Relaxed structures: Cu2CdSnSeTe3

A uniaxial stress strained Cu2CdSnSeTe3 along [010]. Positive strain is tensile. Indices refer to the conventional cell of the ordered crystal (Cm). On the tetragonal axes of the simpler crystal in which Se and Te aren't told apart, [010] is of the type <110>. The atoms and the rest of the lattice relaxed, so that the only stress is the imposed one.

Cu2CdSnSeTe3 (Cm), relaxed in N12 (VASP):
{"group": "Cm", "cell": {"a": 8.671, "b": 8.691, "c": 7.402, "beta": 125.42}, "sites": [["Cd", "2a", 0.0162, 0.5, 0.5196], ["Cu", "4b", 0.0013, 0.2367, 0.9996], ["Se", "2a", 0.3958, 0.5, 0.7862], ["Sn", "2a", 0.4965, 0.5, 0.5159], ["Te", "2a", 0.3911, 0, 0.7978], ["Te", "4b", 0.3633, 0.2517, 0.226]]}

Cu2CdSnSeTe3 (Cm), relaxed in r2SCAN+SOC (our DFT code):
{"group": "Cm", "cell": {"a": 8.697, "b": 8.71, "c": 7.449, "beta": 125.32}, "sites": [["Cd", "2a", 0.0188, 0.5, 0.5208], ["Cu", "4b", 0.0003, 0.2373, 0.9991], ["Se", "2a", 0.3968, 0.5, 0.788], ["Sn", "2a", 0.4961, 0.5, 0.5159], ["Te", "2a", 0.3912, 0, 0.7962], ["Te", "4b", 0.3626, 0.2512, 0.226]]}

Cu2CdSnSeTe3 (Cm), relaxed in HSE06 (our DFT code):
{"group": "Cm", "cell": {"a": 8.722, "b": 8.764, "c": 7.447, "beta": 125.36}, "sites": [["Cd", "2a", 0.0174, 0.5, 0.5201], ["Cu", "4b", 0.0003, 0.2367, 0.9989], ["Se", "2a", 0.3956, 0.5, 0.781], ["Sn", "2a", 0.4973, 0.5, 0.5155], ["Te", "2a", 0.3877, 0, 0.7939], ["Te", "4b", 0.365, 0.2532, 0.2312]]}

Cu2CdSnSeTe3 (Cm), relaxed in HISS (our DFT code):
{"group": "Cm", "cell": {"a": 8.678, "b": 8.728, "c": 7.416, "beta": 125.32}, "sites": [["Cd", "2a", 0.0175, 0.5, 0.5201], ["Cu", "4b", 0.0001, 0.2366, 0.9989], ["Se", "2a", 0.3951, 0.5, 0.7783], ["Sn", "2a", 0.4976, 0.5, 0.5155], ["Te", "2a", 0.3864, 0, 0.7919], ["Te", "4b", 0.366, 0.2537, 0.2336]]}

Cu2CdSnSeTe3 (Cm), relaxed in LDA (CP2K):
{"group": "Cm", "cell": {"a": 8.572, "b": 8.577, "c": 7.346, "beta": 125.27}, "sites": [["Cd", "2a", 0.0187, 0.5, 0.5207], ["Cu", "4b", 0.0007, 0.2367, 0.9983], ["Se", "2a", 0.3964, 0.5, 0.7906], ["Sn", "2a", 0.4953, 0.5, 0.5163], ["Te", "2a", 0.3918, 0, 0.7973], ["Te", "4b", 0.3626, 0.2509, 0.2247]]}

Cu2CdSnSeTe3 (Cm), -3% uniaxial strain along [010], relaxed in r2SCAN (our DFT code):
{"group": "Cm", "cell": {"a": 8.699, "b": 8.449, "c": 7.534, "beta": 124.85}, "sites": [["Cd", "2a", 0.4793, 0, 0.4762], ["Cu", "4b", 0.4979, 0.2628, 0.997], ["Se", "2a", 0.1048, 0, 0.2157], ["Sn", "2a", 0.0034, 0, 0.4832], ["Te", "2a", 0.1111, 0.5, 0.2082], ["Te", "4b", 0.1385, 0.2496, 0.7759]]}

Cu2CdSnSeTe3 (Cm), -3% uniaxial strain along [010], relaxed in PBEsol (our DFT code):
{"group": "Cm", "cell": {"a": 8.633, "b": 8.368, "c": 7.474, "beta": 124.87}, "sites": [["Cd", "2a", 0.4798, 0, 0.4761], ["Cu", "4b", 0.4972, 0.2632, 0.9968], ["Se", "2a", 0.106, 0, 0.2126], ["Sn", "2a", 0.0039, 0, 0.483], ["Te", "2a", 0.1083, 0.5, 0.2055], ["Te", "4b", 0.1395, 0.2514, 0.7792]]}

Cu2CdSnSeTe3 (Cm), -3% uniaxial strain along [010], relaxed in HSE06 (our DFT code):
{"group": "Cm", "cell": {"a": 8.724, "b": 8.501, "c": 7.535, "beta": 124.88}, "sites": [["Cd", "2a", 0.4804, 0, 0.4767], ["Cu", "4b", 0.498, 0.2636, 0.9972], ["Se", "2a", 0.1059, 0, 0.2225], ["Sn", "2a", 0.0022, 0, 0.4836], ["Te", "2a", 0.1142, 0.5, 0.2105], ["Te", "4b", 0.1362, 0.248, 0.7707]]}

Cu2CdSnSeTe3 (Cm), -3% uniaxial strain along [010], relaxed in HISS (our DFT code):
{"group": "Cm", "cell": {"a": 8.68, "b": 8.466, "c": 7.504, "beta": 124.85}, "sites": [["Cd", "2a", 0.4803, 0, 0.4766], ["Cu", "4b", 0.4982, 0.2637, 0.9973], ["Se", "2a", 0.1063, 0, 0.225], ["Sn", "2a", 0.002, 0, 0.4837], ["Te", "2a", 0.1157, 0.5, 0.2125], ["Te", "4b", 0.1353, 0.2475, 0.7684]]}

Cu2CdSnSeTe3 (Cm), -3% uniaxial strain along [010], relaxed in LDA (CP2K):
{"group": "Cm", "cell": {"a": 8.58, "b": 8.32, "c": 7.436, "beta": 124.8}, "sites": [["Cd", "2a", 0.4792, 0, 0.4764], ["Cu", "4b", 0.4974, 0.2635, 0.9974], ["Se", "2a", 0.1055, 0, 0.2132], ["Sn", "2a", 0.0042, 0, 0.4828], ["Te", "2a", 0.1102, 0.5, 0.2075], ["Te", "4b", 0.1387, 0.2501, 0.7773]]}

Cu2CdSnSeTe3 (Cm), -1.5% uniaxial strain along [010], relaxed in r2SCAN (our DFT code):
{"group": "Cm", "cell": {"a": 8.697, "b": 8.58, "c": 7.489, "beta": 125.09}, "sites": [["Cd", "2a", 0.4804, 0, 0.4778], ["Cu", "4b", 0.4987, 0.2627, 0.999], ["Se", "2a", 0.1039, 0, 0.2139], ["Sn", "2a", 0.0037, 0, 0.4836], ["Te", "2a", 0.1101, 0.5, 0.2061], ["Te", "4b", 0.1379, 0.2491, 0.7749]]}

Cu2CdSnSeTe3 (Cm), -1.5% uniaxial strain along [010], relaxed in PBEsol (our DFT code):
{"group": "Cm", "cell": {"a": 8.628, "b": 8.497, "c": 7.428, "beta": 125.1}, "sites": [["Cd", "2a", 0.4809, 0, 0.4777], ["Cu", "4b", 0.4981, 0.263, 0.999], ["Se", "2a", 0.1051, 0, 0.2107], ["Sn", "2a", 0.0042, 0, 0.4835], ["Te", "2a", 0.1073, 0.5, 0.2031], ["Te", "4b", 0.1388, 0.2508, 0.7781]]}

Cu2CdSnSeTe3 (Cm), -1.5% uniaxial strain along [010], relaxed in HSE06 (our DFT code):
{"group": "Cm", "cell": {"a": 8.722, "b": 8.633, "c": 7.492, "beta": 125.12}, "sites": [["Cd", "2a", 0.0184, 0.5, 0.5217], ["Cu", "4b", 0.0011, 0.2366, 0.0008], ["Se", "2a", 0.3948, 0.5, 0.7793], ["Sn", "2a", 0.4976, 0.5, 0.516], ["Te", "2a", 0.3868, 0, 0.7917], ["Te", "4b", 0.3644, 0.2526, 0.2303]]}

Cu2CdSnSeTe3 (Cm), -1.5% uniaxial strain along [010], relaxed in HISS (our DFT code):
{"group": "Cm", "cell": {"a": 8.678, "b": 8.597, "c": 7.46, "beta": 125.08}, "sites": [["Cd", "2a", 0.0186, 0.5, 0.5217], ["Cu", "4b", 0.0009, 0.2365, 0.0007], ["Se", "2a", 0.3944, 0.5, 0.7766], ["Sn", "2a", 0.4979, 0.5, 0.516], ["Te", "2a", 0.3855, 0, 0.7898], ["Te", "4b", 0.3654, 0.2531, 0.2326]]}

Cu2CdSnSeTe3 (Cm), -1.5% uniaxial strain along [010], relaxed in LDA (CP2K):
{"group": "Cm", "cell": {"a": 8.575, "b": 8.449, "c": 7.391, "beta": 125.03}, "sites": [["Cd", "2a", 0.4803, 0, 0.4779], ["Cu", "4b", 0.4984, 0.2634, 0.9996], ["Se", "2a", 0.1045, 0, 0.2113], ["Sn", "2a", 0.0044, 0, 0.4832], ["Te", "2a", 0.1092, 0.5, 0.2051], ["Te", "4b", 0.138, 0.2495, 0.7763]]}

Cu2CdSnSeTe3 (Cm), +1.5% uniaxial strain along [010], relaxed in r2SCAN (our DFT code):
{"group": "Cm", "cell": {"a": 8.699, "b": 8.841, "c": 7.399, "beta": 125.61}, "sites": [["Cd", "2a", 0.0173, 0.5, 0.5193], ["Cu", "4b", 0.0001, 0.2374, 0.9976], ["Se", "2a", 0.3975, 0.5, 0.7893], ["Sn", "2a", 0.4955, 0.5, 0.5151], ["Te", "2a", 0.3914, 0, 0.7983], ["Te", "4b", 0.3634, 0.2519, 0.2268]]}

Cu2CdSnSeTe3 (Cm), +1.5% uniaxial strain along [010], relaxed in PBEsol (our DFT code):
{"group": "Cm", "cell": {"a": 8.626, "b": 8.756, "c": 7.335, "beta": 125.62}, "sites": [["Cd", "2a", 0.017, 0.5, 0.5196], ["Cu", "4b", 0.0004, 0.237, 0.9972], ["Se", "2a", 0.3967, 0.5, 0.7929], ["Sn", "2a", 0.4949, 0.5, 0.515], ["Te", "2a", 0.3945, 0, 0.8016], ["Te", "4b", 0.3624, 0.25, 0.2236]]}

Cu2CdSnSeTe3 (Cm), +1.5% uniaxial strain along [010], relaxed in HSE06 (our DFT code):
{"group": "Cm", "cell": {"a": 8.723, "b": 8.896, "c": 7.403, "beta": 125.62}, "sites": [["Cd", "2a", 0.0163, 0.5, 0.5188], ["Cu", "4b", 0.4997, 0.2632, 0.9973], ["Se", "2a", 0.3963, 0.5, 0.7825], ["Sn", "2a", 0.4969, 0.5, 0.5148], ["Te", "2a", 0.3885, 0, 0.7959], ["Te", "4b", 0.3656, 0.2537, 0.2321]]}

Cu2CdSnSeTe3 (Cm), +1.5% uniaxial strain along [010], relaxed in HISS (our DFT code):
{"group": "Cm", "cell": {"a": 8.679, "b": 8.859, "c": 7.374, "beta": 125.58}, "sites": [["Cd", "2a", 0.0163, 0.5, 0.5187], ["Cu", "4b", 0.4996, 0.2634, 0.9972], ["Se", "2a", 0.3956, 0.5, 0.7798], ["Sn", "2a", 0.497, 0.5, 0.5148], ["Te", "2a", 0.387, 0, 0.7939], ["Te", "4b", 0.3668, 0.2543, 0.2345]]}

Cu2CdSnSeTe3 (Cm), +1.5% uniaxial strain along [010], relaxed in LDA (CP2K):
{"group": "Cm", "cell": {"a": 8.572, "b": 8.706, "c": 7.3, "beta": 125.54}, "sites": [["Cd", "2a", 0.0176, 0.5, 0.5193], ["Cu", "4b", 0.5, 0.2634, 0.9965], ["Se", "2a", 0.3972, 0.5, 0.7923], ["Sn", "2a", 0.4949, 0.5, 0.5156], ["Te", "2a", 0.3927, 0, 0.7998], ["Te", "4b", 0.3632, 0.2512, 0.2254]]}

Cu2CdSnSeTe3 (Cm), +3% uniaxial strain along [010], relaxed in r2SCAN (our DFT code):
{"group": "Cm", "cell": {"a": 8.703, "b": 8.972, "c": 7.353, "beta": 125.89}, "sites": [["Cd", "2a", 0.0166, 0.5, 0.518], ["Cu", "4b", 0.4994, 0.2626, 0.9963], ["Se", "2a", 0.3984, 0.5, 0.7908], ["Sn", "2a", 0.4951, 0.5, 0.5142], ["Te", "2a", 0.3923, 0, 0.8002], ["Te", "4b", 0.3637, 0.2521, 0.2275]]}

Cu2CdSnSeTe3 (Cm), +3% uniaxial strain along [010], relaxed in PBEsol (our DFT code):
{"group": "Cm", "cell": {"a": 8.628, "b": 8.885, "c": 7.287, "beta": 125.91}, "sites": [["Cd", "2a", 0.0161, 0.5, 0.5184], ["Cu", "4b", 0.4998, 0.263, 0.9957], ["Se", "2a", 0.3976, 0.5, 0.7945], ["Sn", "2a", 0.4944, 0.5, 0.514], ["Te", "2a", 0.3952, 0, 0.8039], ["Te", "4b", 0.3629, 0.2502, 0.2243]]}

Cu2CdSnSeTe3 (Cm), +3% uniaxial strain along [010], relaxed in N12 (VASP):
{"group": "Cm", "cell": {"a": 8.676, "b": 8.952, "c": 7.311, "beta": 125.95}, "sites": [["Cd", "2a", 0.0143, 0.5, 0.5173], ["Cu", "4b", 0.0004, 0.2365, 0.9968], ["Se", "2a", 0.3972, 0.5, 0.7891], ["Sn", "2a", 0.4955, 0.5, 0.5142], ["Te", "2a", 0.3925, 0, 0.8022], ["Te", "4b", 0.3642, 0.2523, 0.2273]]}

Cu2CdSnSeTe3 (Cm), +3% uniaxial strain along [010], relaxed in r2SCAN+SOC (our DFT code):
{"group": "Cm", "cell": {"a": 8.702, "b": 8.971, "c": 7.358, "beta": 125.86}, "sites": [["Cd", "2a", 0.0169, 0.5, 0.5181], ["Cu", "4b", 0.4992, 0.2628, 0.9961], ["Se", "2a", 0.3984, 0.5, 0.791], ["Sn", "2a", 0.4952, 0.5, 0.5142], ["Te", "2a", 0.3927, 0, 0.8003], ["Te", "4b", 0.3636, 0.2519, 0.2274]]}

Cu2CdSnSeTe3 (Cm), +3% uniaxial strain along [010], relaxed in HSE06 (our DFT code):
{"group": "Cm", "cell": {"a": 8.726, "b": 9.027, "c": 7.357, "beta": 125.88}, "sites": [["Cd", "2a", 0.0156, 0.5, 0.5175], ["Cu", "4b", 0.4991, 0.2632, 0.996], ["Se", "2a", 0.3972, 0.5, 0.7841], ["Sn", "2a", 0.4965, 0.5, 0.514], ["Te", "2a", 0.3893, 0, 0.7978], ["Te", "4b", 0.3659, 0.2542, 0.2328]]}

Cu2CdSnSeTe3 (Cm), +3% uniaxial strain along [010], relaxed in HISS (our DFT code):
{"group": "Cm", "cell": {"a": 8.683, "b": 8.989, "c": 7.329, "beta": 125.84}, "sites": [["Cd", "2a", 0.0156, 0.5, 0.5175], ["Cu", "4b", 0.4989, 0.2634, 0.9959], ["Se", "2a", 0.3965, 0.5, 0.7812], ["Sn", "2a", 0.4967, 0.5, 0.5139], ["Te", "2a", 0.3878, 0, 0.7958], ["Te", "4b", 0.3671, 0.2548, 0.2353]]}

Cu2CdSnSeTe3 (Cm), +3% uniaxial strain along [010], relaxed in LDA (CP2K):
{"group": "Cm", "cell": {"a": 8.574, "b": 8.835, "c": 7.253, "beta": 125.82}, "sites": [["Cd", "2a", 0.0168, 0.5, 0.5182], ["Cu", "4b", 0.4992, 0.2634, 0.9948], ["Se", "2a", 0.3982, 0.5, 0.794], ["Sn", "2a", 0.4945, 0.5, 0.5148], ["Te", "2a", 0.3936, 0, 0.8021], ["Te", "4b", 0.3636, 0.2514, 0.226]]}

Cu2CdSnSeTe3 (Cm), +3% uniaxial strain along [010], other dimensions held, relaxed in r2SCAN (our DFT code):
{"group": "Cm", "cell": {"a": 8.697, "b": 8.972, "c": 7.445, "beta": 125.34}, "sites": [["Cd", "2a", 0.0163, 0.5, 0.5176], ["Cu", "4b", 0.4995, 0.2628, 0.9967], ["Se", "2a", 0.3979, 0.5, 0.7894], ["Sn", "2a", 0.4954, 0.5, 0.5143], ["Te", "2a", 0.3918, 0, 0.799], ["Te", "4b", 0.3642, 0.2523, 0.2285]]}

Cu2CdSnSeTe3 (Cm), +3% uniaxial strain along [010], other dimensions held, relaxed in PBEsol (our DFT code):
{"group": "Cm", "cell": {"a": 8.625, "b": 8.885, "c": 7.382, "beta": 125.35}, "sites": [["Cd", "2a", 0.0161, 0.5, 0.518], ["Cu", "4b", 0.4996, 0.2631, 0.9961], ["Se", "2a", 0.3974, 0.5, 0.7933], ["Sn", "2a", 0.4949, 0.5, 0.5142], ["Te", "2a", 0.3949, 0, 0.8026], ["Te", "4b", 0.363, 0.2504, 0.2252]]}

Cu2CdSnSeTe3 (Cm), +3% uniaxial strain along [010], other dimensions held, relaxed in HSE06 (our DFT code):
{"group": "Cm", "cell": {"a": 8.722, "b": 9.027, "c": 7.447, "beta": 125.36}, "sites": [["Cd", "2a", 0.0156, 0.5, 0.5171], ["Cu", "4b", 0.4991, 0.2631, 0.9965], ["Se", "2a", 0.3967, 0.5, 0.7824], ["Sn", "2a", 0.4968, 0.5, 0.5141], ["Te", "2a", 0.3885, 0, 0.7959], ["Te", "4b", 0.3665, 0.2544, 0.2342]]}

Cu2CdSnSeTe3 (Cm), +3% uniaxial strain along [010], other dimensions held, relaxed in HISS (our DFT code):
{"group": "Cm", "cell": {"a": 8.678, "b": 8.989, "c": 7.417, "beta": 125.32}, "sites": [["Cd", "2a", 0.0154, 0.5, 0.5171], ["Cu", "4b", 0.499, 0.2634, 0.9964], ["Se", "2a", 0.3958, 0.5, 0.7794], ["Sn", "2a", 0.497, 0.5, 0.5141], ["Te", "2a", 0.387, 0, 0.794], ["Te", "4b", 0.3677, 0.255, 0.2368]]}

Cu2CdSnSeTe3 (Cm), +3% uniaxial strain along [010], other dimensions held, relaxed in LDA (CP2K):
{"group": "Cm", "cell": {"a": 8.572, "b": 8.835, "c": 7.345, "beta": 125.28}, "sites": [["Cd", "2a", 0.0168, 0.5, 0.5178], ["Cu", "4b", 0.4992, 0.2636, 0.9953], ["Se", "2a", 0.3978, 0.5, 0.7929], ["Sn", "2a", 0.4949, 0.5, 0.515], ["Te", "2a", 0.3933, 0, 0.801], ["Te", "4b", 0.3637, 0.2515, 0.2268]]}
